Relaxed structures: Y6As2Sb3Bi

In Y6As2Sb3Bi, one Sb atom in 12 (site 2 of 2) was replaced by Ge, Se or Sn. All runs used one cell of 48 atoms, in which the atoms and the lattice relaxed.

Y6As2Sb3Bi (P-1), relaxed in r2SCAN:
{"group": "P-1", "cell": {"a": 4.303, "b": 8.653, "c": 9.641, "alpha": 77.07, "beta": 77.11, "gamma": 89.98}, "sites": [["As", "2i", 0.3316, 0.6639, 0.3368], ["Bi", "1a", 0, 0, 0], ["Sb", "1c", 0, 0.5, 0], ["Sb", "2i", 0.336, 0.1681, 0.3279], ["Y", "2i", 0.1704, 0.0976, 0.6591], ["Y", "2i", 0.1713, 0.575, 0.6575], ["Y", "2i", 0.4937, 0.7424, 0.0125]]}

Y6As2Sb3Bi (P-1), relaxed in PBEsol:
{"group": "P-1", "cell": {"a": 4.24, "b": 8.531, "c": 9.506, "alpha": 77.1, "beta": 77.14, "gamma": 89.98}, "sites": [["As", "2i", 0.3315, 0.6641, 0.3369], ["Bi", "1a", 0, 0, 0], ["Sb", "1c", 0, 0.5, 0], ["Sb", "2i", 0.3369, 0.1682, 0.3262], ["Y", "2i", 0.1709, 0.0984, 0.6582], ["Y", "2i", 0.1712, 0.5744, 0.6577], ["Y", "2i", 0.4929, 0.7418, 0.0142]]}

Ge substituting for Sb (site 2 of 2) in Y6As2Sb3Bi (P-1), 1 in 12, relaxed in r2SCAN:
48
Lattice="-9.3784 6.4472 0.0074 -7.4006 -2.1491 -8.393 -1.9785 -8.5973 8.4013" pbc="T T T"
Sb -10.802 -0.009 -6.976
Y -17.162 2.152 -6.224
As -14.283 2.148 -5.567
Y -11.425 2.221 -4.896
Y -11.456 -2.145 -4.801
Sb -8.386 -2.15 -4.192
Y -5.315 -2.147 -3.573
Y -14.686 0.002 -3.555
As -11.876 -4.299 -2.803
As -11.868 -0.001 -2.81
As -11.866 4.298 -2.815
Y -8.996 -4.299 -2.154
Y -9 0 -2.16
Y -8.985 4.298 -2.161
Sb -5.973 -4.296 -1.409
Sb -15.356 -2.145 -1.403
Sb -5.966 -0.003 -1.407
Y -2.982 0.007 -0.829
Y -12.377 2.142 -0.825
Y -12.401 -6.369 -0.719
Y -12.405 -2.229 -0.719
Bi -9.379 -6.449 0.007
Bi -18.715 -4.299 0.02
Bi -9.379 -2.148 0.008
Bi -9.375 2.149 0.007
Y -6.38 -6.444 0.831
Y -15.649 -4.298 0.849
Y -6.377 -2.157 0.833
Y -6.368 2.15 0.825
Ge -12.817 -4.299 1.428
Sb -3.404 -2.149 1.417
Sb -12.786 0.009 1.423
Y -9.918 -4.3 2.135
Y -9.762 -8.599 2.169
Y -9.774 -0.001 2.171
As -6.885 -8.596 2.825
As -6.918 -4.298 2.822
As -6.886 -0.001 2.829
Y -13.407 -2.221 3.505
Y -4.072 -4.305 3.588
Sb -10.362 -6.451 4.207
Sb -0.99 -4.296 4.199
Sb -10.367 -2.149 4.207
Y -7.289 -6.446 4.831
Y -7.31 -2.156 4.835
As -4.47 -6.448 5.583
Y -1.602 -6.448 6.233
Sb -7.952 -4.304 6.991

Ge substituting for Sb (site 2 of 2) in Y6As2Sb3Bi (P-1), 1 in 12, relaxed in PBEsol:
48
Lattice="-9.2421 6.3553 0.0041 -7.2933 -2.1147 -8.2911 -1.9408 -8.4659 8.2928" pbc="T T T"
Sb -10.626 -0.005 -6.894
Y -16.895 2.127 -6.146
As -14.069 2.122 -5.505
Y -11.259 2.181 -4.823
Y -11.285 -2.11 -4.746
Sb -8.263 -2.115 -4.143
Sb -8.262 2.117 -4.144
Y -5.238 -2.114 -3.535
Y -14.477 0.009 -3.523
As -11.703 -4.229 -2.775
As -11.697 0.004 -2.778
As -11.696 4.24 -2.783
Y -8.876 -4.23 -2.138
Y -8.875 0.004 -2.141
Y -8.871 4.237 -2.145
Sb -5.901 -4.229 -1.394
Sb -15.144 -2.107 -1.391
Sb -5.892 0 -1.39
Y -2.942 0.005 -0.824
Y -12.202 2.119 -0.825
Y -12.216 -6.28 -0.739
Y -12.221 -2.176 -0.739
Bi -9.237 -6.349 0.001
Bi -18.427 -4.226 0.01
Bi -9.239 -2.111 0.003
Bi -9.237 2.122 0.003
Y -6.274 -6.346 0.823
Y -15.414 -4.226 0.838
Y -6.275 -2.119 0.825
Y -6.267 2.122 0.822
Ge -12.605 -4.228 1.402
Sb -3.335 -2.115 1.396
Sb -12.579 0.015 1.399
Y -9.597 -8.466 2.143
Y -9.733 -4.23 2.114
Y -9.613 0.005 2.145
As -6.771 -8.463 2.784
As -6.82 -4.231 2.779
As -6.779 0.003 2.789
Y -4.01 -4.234 3.539
Y -13.206 -2.169 3.47
Sb -0.976 -4.229 4.143
Sb -10.21 -2.111 4.148
Y -7.182 -6.347 4.763
Y -7.2 -2.117 4.767
As -4.402 -6.347 5.511
Y -1.583 -6.348 6.145
Sb -7.844 -4.232 6.9

Se substituting for Sb (site 2 of 2) in Y6As2Sb3Bi (P-1), 1 in 12, relaxed in r2SCAN:
48
Lattice="-9.3739 6.4436 0.0055 -7.3983 -2.1472 -8.3881 -1.9748 -8.5909 8.3939" pbc="T T T"
Sb -10.801 0.016 -6.975
Y -17.161 2.151 -6.224
As -14.255 2.16 -5.57
Y -11.447 -2.146 -4.817
Y -11.442 2.152 -4.825
Sb -8.385 -2.147 -4.192
Y -5.324 -2.148 -3.562
Y -14.698 0.001 -3.559
As -11.875 -4.295 -2.791
As -11.865 0 -2.812
As -11.857 4.297 -2.837
Y -8.983 -4.295 -2.157
Y -8.979 -0.001 -2.154
Y -8.983 4.296 -2.155
Sb -5.966 -4.296 -1.408
Sb -15.334 -2.155 -1.392
Sb -5.962 0.002 -1.408
Y -12.377 -6.436 -0.802
Y -12.377 -2.151 -0.804
Y -2.988 0.001 -0.814
Y -12.374 2.147 -0.812
Bi -9.388 -6.436 0.01
Bi -18.718 -4.293 0.014
Bi -9.391 -2.155 0.009
Bi -9.373 2.148 0.005
Y -6.375 -6.439 0.821
Y -15.703 -4.295 0.839
Y -6.375 -2.148 0.821
Y -6.371 2.145 0.821
Se -12.823 -4.295 1.425
Sb -3.407 -2.148 1.413
Sb -12.784 -0.015 1.418
Y -9.762 -8.594 2.165
Y -9.798 -4.295 2.161
Y -9.765 0.001 2.167
As -6.859 -8.6 2.818
As -6.906 -4.296 2.82
As -6.881 0 2.826
Y -4.058 -4.295 3.569
Y -13.418 -2.151 3.567
Sb -10.367 -6.437 4.194
Sb -0.987 -4.295 4.196
Sb -10.374 -2.154 4.195
Y -7.298 -6.442 4.83
Y -7.302 -2.149 4.828
As -4.467 -6.442 5.576
Y -1.586 -6.441 6.232
Sb -7.93 -4.288 6.997

Se substituting for Sb (site 2 of 2) in Y6As2Sb3Bi (P-1), 1 in 12, relaxed in PBEsol:
48
Lattice="-9.245 6.3492 0.0031 -7.2988 -2.116 -8.2822 -1.9471 -8.4673 8.2871" pbc="T T T"
Sb -10.639 0.009 -6.887
Y -16.913 2.12 -6.143
As -14.06 2.126 -5.502
Y -11.291 -2.117 -4.751
Y -11.281 2.125 -4.772
Sb -8.271 -2.117 -4.14
Y -5.252 -2.116 -3.522
Y -14.497 0 -3.52
As -11.717 -4.234 -2.758
As -11.705 -0.002 -2.777
As -11.698 4.233 -2.801
Y -8.876 -4.234 -2.136
Y -8.871 -0.002 -2.134
Y -8.874 4.232 -2.136
Sb -5.9 -4.233 -1.392
Sb -15.142 -2.122 -1.379
Sb -5.894 0 -1.392
Y -12.217 -6.334 -0.787
Y -12.217 -2.131 -0.789
Y -2.95 0 -0.813
Y -12.211 2.115 -0.814
Bi -9.256 -6.346 0.007
Bi -18.457 -4.232 0.01
Bi -9.257 -2.123 0.006
Bi -9.244 2.115 0.003
Y -6.281 -6.345 0.818
Y -15.471 -4.234 0.834
Y -6.28 -2.119 0.818
Y -6.275 2.113 0.816
Se -12.631 -4.234 1.404
Sb -3.344 -2.117 1.396
Sb -12.594 -0.009 1.398
Y -9.615 -8.471 2.142
Y -9.678 -4.234 2.13
Y -9.619 -0.001 2.143
As -6.765 -8.475 2.781
As -6.817 -4.234 2.781
As -6.784 -0.002 2.788
Y -4.007 -4.233 3.528
Y -13.229 -2.128 3.513
Sb -10.222 -6.347 4.142
Sb -0.974 -4.232 4.141
Sb -10.229 -2.123 4.142
Y -7.197 -6.349 4.763
Y -7.203 -2.12 4.762
As -4.408 -6.349 5.506
Y -1.579 -6.347 6.145
Sb -7.838 -4.229 6.905

Sn substituting for Sb (site 2 of 2) in Y6As2Sb3Bi (P-1), 1 in 12, relaxed in r2SCAN:
48
Lattice="-9.4008 6.4536 0.0113 -7.4144 -2.1506 -8.4132 -1.9861 -8.6049 8.4252" pbc="T T T"
Sb -10.83 0.002 -6.992
Y -17.207 2.151 -6.23
As -14.327 2.146 -5.571
Y -11.479 -2.149 -4.828
Y -11.479 2.164 -4.831
Sb -8.408 -2.151 -4.2
Sb -8.409 2.151 -4.201
Y -5.332 -2.15 -3.576
Y -14.736 0.001 -3.562
As -11.895 -4.302 -2.826
As -11.898 0.001 -2.815
As -11.901 4.303 -2.8
Y -9.009 -4.302 -2.158
Y -9.007 0.002 -2.159
Y -9.009 4.303 -2.161
Sb -5.985 -4.302 -1.408
Sb -15.387 -2.15 -1.401
Sb -5.984 0 -1.408
Y -12.411 -6.444 -0.803
Y -12.411 -2.161 -0.803
Y -3.008 0.002 -0.816
Y -12.411 2.15 -0.805
Bi -9.4 -6.456 0.01
Bi -18.794 -4.302 0.026
Bi -9.399 -2.149 0.01
Bi -9.401 2.152 0.011
Y -6.391 -6.459 0.831
Y -15.78 -4.302 0.845
Y -6.391 -2.151 0.83
Y -6.389 2.156 0.83
Sn -12.809 -4.302 1.434
Sb -3.416 -2.151 1.421
Sb -12.816 -0.001 1.433
Y -9.793 -8.604 2.183
Y -9.797 -4.302 2.179
Y -9.795 0 2.181
As -6.911 -8.599 2.842
As -6.905 -4.303 2.836
As -6.903 0.001 2.837
Y -4.064 -4.305 3.585
Y -13.465 -2.163 3.594
Sb -0.994 -4.303 4.213
Sb -10.393 -2.149 4.223
Y -7.324 -6.454 4.85
Y -7.323 -2.152 4.851
As -4.484 -6.454 5.599
Y -1.593 -6.455 6.254
Sb -7.974 -4.304 7.011

Sn substituting for Sb (site 2 of 2) in Y6As2Sb3Bi (P-1), 1 in 12, relaxed in PBEsol:
48
Lattice="-9.2656 6.3583 0.0076 -7.3076 -2.1142 -8.3145 -1.9478 -8.4682 8.3202" pbc="T T T"
Sb -10.655 0.015 -6.913
Y -16.945 2.126 -6.155
As -14.112 2.123 -5.512
Y -11.308 -2.109 -4.775
Y -11.315 2.128 -4.761
Sb -8.285 -2.113 -4.152
Sb -8.29 2.123 -4.154
Y -5.257 -2.115 -3.538
Y -14.525 0.008 -3.531
As -11.722 -4.229 -2.799
As -11.728 0.008 -2.786
As -11.732 4.243 -2.769
Y -8.89 -4.231 -2.144
Y -8.888 0.007 -2.142
Y -8.895 4.241 -2.144
Sb -5.912 -4.233 -1.394
Sb -15.176 -2.111 -1.39
Sb -5.915 0.004 -1.392
Y -12.229 -6.345 -0.825
Y -12.232 -2.11 -0.824
Y -2.973 0.004 -0.814
Y -12.238 2.124 -0.807
Bi -9.262 -6.348 0.006
Bi -18.513 -4.224 0.017
Bi -9.265 -2.114 0.007
Bi -9.264 2.125 0.008
Y -6.285 -6.356 0.824
Y -15.547 -4.226 0.833
Y -6.288 -2.113 0.823
Y -6.288 2.128 0.827
Sn -12.594 -4.228 1.407
Sb -3.347 -2.115 1.401
Sb -12.609 -0.002 1.408
Y -9.629 -8.463 2.159
Y -9.613 -4.23 2.16
Y -9.634 0.006 2.156
As -6.797 -8.463 2.801
As -6.794 -4.233 2.797
As -6.796 0.005 2.797
Y -3.996 -4.234 3.54
Y -13.266 -2.113 3.559
Sb -0.974 -4.235 4.161
Sb -10.24 -2.112 4.164
Y -7.214 -6.35 4.783
Y -7.212 -2.112 4.782
As -4.415 -6.351 5.527
Y -1.576 -6.353 6.17
Sb -7.865 -4.228 6.924
